Relaxed structures: RbLuAsI

In RbLuAsI at 4 GPa, every As atom was replaced by P or Sb. Each began in the structure of RbLuAsI, and the atoms and the lattice relaxed at 4 GPa within its symmetry.

RbLuPI (R3m), at 4 GPa, relaxed in PBEsol (VASP):
{"group": "R3m", "cell": {"a": 4.051, "c": 24.063}, "sites": [["I", "3a", 0, 0, 0.2363], ["Lu", "3a", 0, 0, 0.4834], ["P", "3a", 0, 0, 0.769], ["Rb", "3a", 0, 0, 0.0113]]}

RbLuSbI (R3m), at 4 GPa, relaxed in PBEsol (VASP):
{"group": "R3m", "cell": {"a": 4.305, "c": 24.275}, "sites": [["I", "3a", 0, 0, 0.2375], ["Lu", "3a", 0, 0, 0.4909], ["Rb", "3a", 0, 0, 0.0052], ["Sb", "3a", 0, 0, 0.7664]]}
